Tetragonal HfZr2NiRu2 from first principles

HfZr2NiRu2 was derived from HfZr2Ru3 (P4/mmm) by replacing 33.3% of the Ru by Ni in an ordered pattern.

The DFT code relaxed the cell in r2SCAN, with the DFT code's soft PAW datasets, plane waves to 500 eV, Gaussian smearing of 0.1 eV. A copy was also relaxed with the hybrid HSEsol, PBEsol and the machine-learned potential SevenNet-l3i5.

Computing times, on virtual CPUs of a shared AMD EPYC server
Method | k-points | One run
r2SCAN | 7×7×7 | 2.5 min on 1 CPU
PBEsol | 7×7×7 | 96 s on 1 CPU
r2SCAN (second run) | 7×7×7 | 94 s on 1 CPU
HSEsol | 7×7×7 | 1.7 min on 16 CPUs
SevenNet-l3i5 | n/a | under 1 s on 1 CPU
One run is the wall time to compute the 12-atom cell from scratch, at fixed geometry with those k-points, plus any analysis of its bands, orbitals and charges, which differs between methods.

The properties listed below are for a state with no moment on Ni. HSEsol tends to make a metal's bands too wide and its moments too large, so a GGA is often nearer to measurement. HSEsol is HSE06's screened hybrid on PBEsol in place of PBE. The density of states is a broadened average over interpolated bands, and can be 20% or more from the value at the Fermi level itself.

data_HfZr2NiRu2
_symmetry_space_group_name_H-M 'I4mm'
_symmetry_Int_Tables_number 107
_cell_length_a 4.557
_cell_length_b 4.557
_cell_length_c 19.524
_cell_angle_alpha 90
_cell_angle_beta 90
_cell_angle_gamma 90
loop_
_atom_site_label
_atom_site_fract_x
_atom_site_fract_y
_atom_site_fract_z
Zr1 0 0.5 0.1665
Zr2 0 0.5 0.3331
Ni1 0 0 0.251
Ru1 0 0 0.7498
Ru2 0 0 0.0836
Ni2 0 0 0.5777
Ru3 0 0 0.4183
Ru4 0 0 0.9185
Hf1 0 0.5 0.0009

At 0 K, r2SCAN finds no imaginary vibration at the zone centre.

Formation energy (eV/atom): r2SCAN gives −0.599, PBEsol gives −0.552, SevenNet-l3i5 gives −0.584
Volume per atom (Å³): r2SCAN gives 16.90, HSEsol gives 16.44, PBEsol gives 16.49, SevenNet-l3i5 gives 17.22
Bulk modulus (GPa): PBEsol gives 186, SevenNet-l3i5 gives 174
Density of states within 0.4 eV of E_F (states/eV per atom): r2SCAN gives 0.65, HSEsol gives 0.47, PBEsol gives 0.69
Shear modulus (GPa): PBEsol gives 63, SevenNet-l3i5 gives 32
Debye temperature from elasticity (K): PBEsol gives 323, SevenNet-l3i5 gives 236

It has no band gap in r2SCAN. It has none in HSEsol either.